Relaxed structures: TaNi2Al

The outermost plane of Ni on both faces of a (110) film of TaNi2Al was replaced by Fe, Co or Pt. The film has 24 atoms in its cell. They relaxed, at the in-plane lattice that an earlier step gave it.

A (110) film of TaNi2Al, about 13 Å thick, relaxed in PBEsol:
24
Lattice="4.1861 0 0 0 5.92 0 0 0 23.4648" pbc="T T F"
Al 2.093 0 6.475
Ta 2.093 2.96 6.467
Ni 0 1.514 6.662
Ni 0 4.406 6.662
Ni 2.093 1.541 8.483
Ni 2.093 4.379 8.483
Ta 0 0 8.609
Al 0 2.96 8.634
Al 2.093 0 10.644
Ta 2.093 2.96 10.662
Ni 0 1.494 10.752
Ni 0 4.426 10.752
Ni 2.093 1.466 12.713
Ni 2.093 4.454 12.713
Ta 0 0 12.802
Al 0 2.96 12.821
Al 2.093 0 14.831
Ta 2.093 2.96 14.855
Ni 0 1.419 14.982
Ni 0 4.501 14.982
Ni 2.093 1.446 16.803
Ni 2.093 4.474 16.803
Ta 0 0 16.997
Al 0 2.96 16.99

A (110) film of TaNi2Al, about 13 Å thick, relaxed in r2SCAN:
24
Lattice="4.1861 0 0 0 5.92 0 0 0 23.4648" pbc="T T F"
Ta 2.093 2.96 6.44
Al 2.093 0 6.456
Ni 0 1.51 6.636
Ni 0 4.41 6.636
Ni 2.093 1.543 8.466
Ni 2.093 4.377 8.466
Ta 0 0 8.595
Al 0 2.96 8.613
Al 2.093 0 10.644
Ni 0 1.491 10.746
Ta 2.093 2.96 10.657
Ni 0 4.429 10.746
Ni 2.093 1.469 12.719
Ni 2.093 4.451 12.719
Ta 0 0 12.807
Al 0 2.96 12.82
Al 2.093 0 14.852
Ta 2.093 2.96 14.87
Ni 0 1.417 14.999
Ni 0 4.503 14.999
Ni 2.093 1.45 16.829
Ni 2.093 4.47 16.829
Ta 0 0 17.025
Al 0 2.96 17.008

A (110) film of TaNi2Al, about 13 Å thick, with Fe for the outermost Ni, spin-polarized, relaxed in PBEsol:
24
Lattice="4.1861 0 0 0 5.92 0 0 0 23.5298" pbc="T T F"
Al 2.093 0 6.436
Ta 2.093 2.96 6.511
Fe 0 1.431 6.695
Fe 0 4.489 6.695
Ta 0 0 8.584
Ni 2.093 1.572 8.593
Al 0 2.96 8.615
Ni 2.093 4.348 8.593
Al 2.093 0 10.669
Ni 0 1.532 10.741
Ta 2.093 2.96 10.736
Ni 0 4.388 10.741
Ta 0 0 12.794
Ni 2.093 1.428 12.789
Ni 2.093 4.492 12.789
Al 0 2.96 12.861
Al 2.093 0 14.915
Ni 0 1.388 14.937
Ta 2.093 2.96 14.946
Ni 0 4.532 14.937
Fe 2.093 1.529 16.835
Fe 2.093 4.391 16.835
Ta 0 0 17.018
Al 0 2.96 17.094

A (110) film of TaNi2Al, about 13 Å thick, with Fe for the outermost Ni, spin-polarized, relaxed in r2SCAN (doubtful):
24
Lattice="4.1861 0 0 0 5.92 0 0 0 23.5298" pbc="T T F"
Al 2.093 0 6.482
Fe 0 1.416 6.547
Ta 2.093 2.96 6.49
Fe 0 4.504 6.547
Ta 0 0 8.6
Ni 2.093 1.547 8.572
Al 0 2.96 8.601
Ni 2.093 4.373 8.572
Al 2.093 0 10.68
Ni 0 1.53 10.74
Ta 2.093 2.96 10.72
Ni 0 4.39 10.74
Ta 0 0 12.809
Ni 2.093 1.43 12.789
Ni 2.093 4.489 12.789
Al 0 2.96 12.85
Al 2.093 0 14.929
Ta 2.093 2.96 14.93
Ni 0 1.413 14.958
Ni 0 4.507 14.958
Ta 0 0 17.04
Fe 2.093 1.544 16.983
Al 0 2.96 17.048
Fe 2.093 4.376 16.983

A (110) film of TaNi2Al, about 13 Å thick, with Co for the outermost Ni, relaxed in PBEsol:
24
Lattice="4.1861 0 0 0 5.92 0 0 0 23.5298" pbc="T T F"
Al 2.093 0 6.466
Ta 2.093 2.96 6.508
Co 0 1.484 6.718
Co 0 4.436 6.718
Ta 0 0 8.599
Ni 2.093 1.553 8.577
Al 0 2.96 8.644
Ni 2.093 4.367 8.577
Al 2.093 0 10.684
Ni 0 1.497 10.746
Ta 2.093 2.96 10.715
Ni 0 4.423 10.746
Ta 0 0 12.815
Ni 2.093 1.463 12.784
Al 0 2.96 12.846
Ni 2.093 4.457 12.784
Al 2.093 0 14.886
Ta 2.093 2.96 14.931
Ni 0 1.407 14.953
Ni 0 4.513 14.953
Co 2.093 1.476 16.811
Co 2.093 4.444 16.811
Ta 0 0 17.022
Al 0 2.96 17.064

A (110) film of TaNi2Al, about 13 Å thick, with Co for the outermost Ni, relaxed in r2SCAN:
24
Lattice="4.1861 0 0 0 5.92 0 0 0 23.5298" pbc="T T F"
Al 2.093 0 6.442
Ta 2.093 2.96 6.481
Co 0 1.484 6.697
Co 0 4.436 6.697
Ta 0 0 8.587
Ni 2.093 1.556 8.565
Al 0 2.96 8.627
Ni 2.093 4.364 8.565
Al 2.093 0 10.684
Ni 0 1.494 10.737
Ta 2.093 2.96 10.709
Ni 0 4.426 10.737
Ta 0 0 12.82
Ni 2.093 1.466 12.793
Al 0 2.96 12.846
Ni 2.093 4.454 12.793
Al 2.093 0 14.903
Ta 2.093 2.96 14.942
Ni 0 1.404 14.965
Ni 0 4.516 14.965
Co 2.093 1.476 16.833
Co 2.093 4.444 16.833
Ta 0 0 17.049
Al 0 2.96 17.088

A (110) film of TaNi2Al, about 13 Å thick, with Pt for the outermost Ni, relaxed in PBEsol:
24
Lattice="4.1861 0 0 0 5.92 0 0 0 23.5298" pbc="T T F"
Al 2.093 0 6.274
Ta 2.093 2.96 6.355
Pt 0 1.434 6.519
Pt 0 4.486 6.519
Ni 2.093 1.532 8.441
Ni 2.093 4.388 8.441
Ta 0 0 8.736
Al 0 2.96 8.659
Ta 2.093 2.96 10.644
Al 2.093 0 10.672
Ni 0 1.49 10.832
Ni 0 4.43 10.832
Ni 2.093 1.47 12.697
Ni 2.093 4.45 12.697
Ta 0 0 12.886
Al 0 2.96 12.858
Ta 2.093 2.96 14.794
Al 2.093 0 14.871
Ni 0 1.428 15.088
Ni 0 4.492 15.088
Pt 2.093 1.526 17.01
Pt 2.093 4.394 17.01
Ta 0 0 17.175
Al 0 2.96 17.256

A (110) film of TaNi2Al, about 13 Å thick, with Pt for the outermost Ni, relaxed in r2SCAN:
24
Lattice="4.1861 0 0 0 5.92 0 0 0 23.5298" pbc="T T F"
Al 2.093 0 6.261
Ta 2.093 2.96 6.326
Pt 0 1.434 6.49
Pt 0 4.486 6.49
Ni 2.093 1.533 8.429
Ni 2.093 4.387 8.429
Al 0 2.96 8.636
Ta 0 0 8.717
Ta 2.093 2.96 10.641
Al 2.093 0 10.676
Ni 0 1.482 10.823
Ni 0 4.438 10.823
Ni 2.093 1.478 12.707
Ni 2.093 4.442 12.707
Ta 0 0 12.889
Al 0 2.96 12.854
Ta 2.093 2.96 14.813
Al 2.093 0 14.894
Ni 0 1.427 15.1
Ni 0 4.493 15.1
Pt 2.093 1.526 17.04
Pt 2.093 4.394 17.04
Ta 0 0 17.204
Al 0 2.96 17.269
